Relaxed structures: PtAu8

Films of PtAu8 with (001) faces were cut to different thicknesses. Each has the bulk's composition, and bare surfaces. The in-plane lattice was held at the bulk's, and all atoms relaxed.

The (001) surface of PtAu8 (I4/mmm), 4.1 Å film, relaxed in r2SCAN (VASP):
18
Lattice="8.7123 0 0 0 8.7123 0 0 0 15.0351" pbc="T T F"
Au 1.491 1.491 6.417
Au 7.222 1.491 6.417
Au 1.491 7.222 6.417
Au 7.222 7.222 6.417
Au 4.356 1.517 6.549
Au 1.517 4.356 6.549
Au 7.196 4.356 6.549
Au 4.356 7.196 6.549
Pt 4.356 4.356 6.83
Pt 0 0 8.206
Au 2.839 0 8.486
Au 5.873 0 8.486
Au 0 2.839 8.486
Au 0 5.873 8.486
Au 2.865 2.865 8.618
Au 5.847 2.865 8.618
Au 2.865 5.847 8.618
Au 5.847 5.847 8.618

The (001) surface of PtAu8 (I4/mmm), 4.1 Å film, relaxed in PBEsol (VASP):
18
Lattice="8.6082 0 0 0 8.6082 0 0 0 15.0351" pbc="T T F"
Au 1.465 1.465 6.443
Au 7.143 1.465 6.443
Au 1.465 7.143 6.443
Au 7.143 7.143 6.443
Au 4.304 1.486 6.549
Au 1.486 4.304 6.549
Au 7.122 4.304 6.549
Au 4.304 7.122 6.549
Pt 4.304 4.304 6.786
Pt 0 0 8.25
Au 2.818 0 8.486
Au 5.79 0 8.486
Au 0 2.818 8.486
Au 0 5.79 8.486
Au 2.839 2.839 8.592
Au 5.769 2.839 8.592
Au 2.839 5.769 8.592
Au 5.769 5.769 8.592

The (001) surface of PtAu8 (I4/mmm), 6.1 Å film, relaxed in r2SCAN (VASP):
27
Lattice="8.7123 0 0 0 8.7123 0 0 0 17.0702" pbc="T T F"
Au 1.441 1.441 6.546
Au 7.271 1.441 6.546
Au 4.356 1.498 6.463
Au 1.498 4.356 6.463
Au 7.215 4.356 6.463
Au 4.356 7.215 6.463
Au 1.441 7.271 6.546
Au 7.271 7.271 6.546
Pt 4.356 4.356 6.605
Pt 0 0 8.535
Au 2.94 0 8.535
Au 5.772 0 8.535
Au 0 2.94 8.535
Au 2.91 2.91 8.535
Au 5.802 2.91 8.535
Au 0 5.772 8.535
Au 2.91 5.802 8.535
Au 5.802 5.802 8.535
Au 1.441 1.441 10.525
Au 7.271 1.441 10.525
Pt 4.356 4.356 10.465
Au 1.441 7.271 10.525
Au 7.271 7.271 10.525
Au 4.356 1.498 10.607
Au 1.498 4.356 10.607
Au 7.215 4.356 10.607
Au 4.356 7.215 10.607

The (001) surface of PtAu8 (I4/mmm), 6.1 Å film, relaxed in PBEsol (VASP):
27
Lattice="8.6082 0 0 0 8.6082 0 0 0 17.0702" pbc="T T F"
Au 4.304 1.468 6.489
Au 1.468 4.304 6.489
Au 7.14 4.304 6.489
Au 4.304 7.14 6.489
Au 1.426 1.426 6.558
Au 7.182 1.426 6.558
Pt 4.304 4.304 6.621
Au 1.426 7.182 6.558
Au 7.182 7.182 6.558
Pt 0 0 8.535
Au 2.897 0 8.535
Au 5.712 0 8.535
Au 0 2.897 8.535
Au 2.874 2.874 8.535
Au 5.734 2.874 8.535
Au 0 5.712 8.535
Au 2.874 5.734 8.535
Au 5.734 5.734 8.535
Pt 4.304 4.304 10.449
Au 1.426 1.426 10.512
Au 7.182 1.426 10.512
Au 1.426 7.182 10.512
Au 7.182 7.182 10.512
Au 4.304 1.468 10.581
Au 1.468 4.304 10.581
Au 7.14 4.304 10.581
Au 4.304 7.14 10.581

The (001) surface of PtAu8 (I4/mmm), 8.1 Å film, relaxed in r2SCAN (VASP):
36
Lattice="8.7123 0 0 0 8.7123 0 0 0 19.1053" pbc="T T F"
Au 1.455 1.455 6.523
Au 4.356 1.537 6.47
Au 7.257 1.455 6.523
Au 1.537 4.356 6.47
Au 7.175 4.356 6.47
Au 4.356 7.175 6.47
Au 1.455 7.257 6.523
Au 7.257 7.257 6.523
Pt 4.356 4.356 6.644
Pt 0 0 8.469
Au 2.931 0 8.487
Au 5.781 0 8.487
Au 0 2.931 8.487
Au 0 5.781 8.487
Au 2.917 2.917 8.584
Au 5.795 2.917 8.584
Au 2.917 5.795 8.584
Au 5.795 5.795 8.584
Au 1.439 1.439 10.522
Au 7.273 1.439 10.522
Au 1.439 7.273 10.522
Au 7.273 7.273 10.522
Au 4.356 1.425 10.618
Au 1.425 4.356 10.618
Pt 4.356 4.356 10.636
Au 7.287 4.356 10.618
Au 4.356 7.287 10.618
Pt 0 0 12.462
Au 2.819 0 12.636
Au 5.894 0 12.636
Au 0 2.819 12.636
Au 2.901 2.901 12.582
Au 5.811 2.901 12.582
Au 2.901 5.811 12.582
Au 5.811 5.811 12.582
Au 0 5.894 12.636

The (001) surface of PtAu8 (I4/mmm), 8.1 Å film, relaxed in PBEsol (VASP):
36
Lattice="8.6082 0 0 0 8.6082 0 0 0 19.1053" pbc="T T F"
Au 1.435 1.435 6.544
Au 7.173 1.435 6.544
Au 4.304 1.497 6.503
Au 1.497 4.304 6.503
Au 7.111 4.304 6.503
Au 4.304 7.111 6.503
Au 1.435 7.173 6.544
Au 7.173 7.173 6.544
Pt 4.304 4.304 6.653
Pt 0 0 8.493
Au 2.888 0 8.506
Au 5.72 0 8.506
Au 0 2.888 8.506
Au 0 5.72 8.506
Au 2.879 2.879 8.576
Au 5.73 2.879 8.576
Au 2.879 5.73 8.576
Au 5.73 5.73 8.576
Au 1.425 1.425 10.529
Au 7.183 1.425 10.529
Au 1.425 7.183 10.529
Au 7.183 7.183 10.529
Au 4.304 1.416 10.599
Au 1.416 4.304 10.599
Pt 4.304 4.304 10.613
Au 7.192 4.304 10.599
Au 4.304 7.192 10.599
Pt 0 0 12.453
Au 2.807 0 12.602
Au 5.801 0 12.602
Au 0 2.807 12.602
Au 2.869 2.869 12.561
Au 5.739 2.869 12.561
Au 2.869 5.739 12.561
Au 5.739 5.739 12.561
Au 0 5.801 12.602
